Monoclinic Sr2Zn4AlInSi2 from first principles

Sr2Zn4AlInSi2 was modelled from SrZn2AlSi (Imm2) by replacing 50% of the Al by In in an ordered pattern.

Our DFT code relaxed the cell in PBEsol, with our DFT code's soft PAW datasets, plane waves to 420 eV, Gaussian smearing of 0.1 eV. A copy was also relaxed with the hybrid HSE06 (our DFT code), the machine-learned potential MACE-MPA-0 and r2SCAN (our DFT code).

Computing times, on virtual CPUs of a shared AMD EPYC server
Method | k-points | One run
PBEsol (our DFT code) | 6×5×6 | 80 s on 1 CPU
OFR2 (VASP) | 6×5×6 | not given
r2SCAN (our DFT code) | 6×5×6 | 80 s on 1 CPU
HSE06 (our DFT code) | 6×5×6 | 2.1 min on 6 CPUs
MACE-MPA-0 | n/a | under 1 s on 1 CPU
One run is the wall time to compute the 10-atom cell from scratch, at fixed geometry with those k-points, plus any analysis of its bands, orbitals and charges, which differs between methods.

HSE06 tends to make a metal's bands too wide and its moments too large, so a GGA is often nearer to measurement. The density of states is a broadened average over interpolated bands, and can be 20% or more from the value at the Fermi level itself.

The crystal is monoclinic, C2 (No. 5), with a = 6.003 Å, b = 11.027 Å, c = 5.992 Å, β = 90.7°. Its sites are In 2b (0, 0.5030, 1/2); Al 2a (0, 0.9968, 0); Si 4c (0.243, 0.8563, 0.242); Zn 4c (0.259, 0.6354, 0.238), 2b (0, 0.9977, 1/2), 2a (0, 0.4963, 0); Sr 4c (0.250, 0.2506, 0.253).

Property | PBEsol | HSE06 | MACE-MPA-0 | r2SCAN
Formation energy (eV/atom) | −0.322 | −0.307 | −0.304 | −0.349
Volume per atom (Å³) | 19.83 | 20.77 | 20.91 | 20.37
Bulk modulus (GPa) | 65 | n/a | 55 | 64
Density of states within 0.4 eV of E_F (states/eV per atom) | 0.24 | 0.19 | n/a | 0.22
Shear modulus (GPa) | 48 | n/a | 34 | 49
Debye temperature from elasticity (K) | 367 | n/a | 312 | 370

It has no band gap in PBEsol. It has none in HSE06 either.

At 0 K, PBEsol finds no imaginary vibration at the zone centre.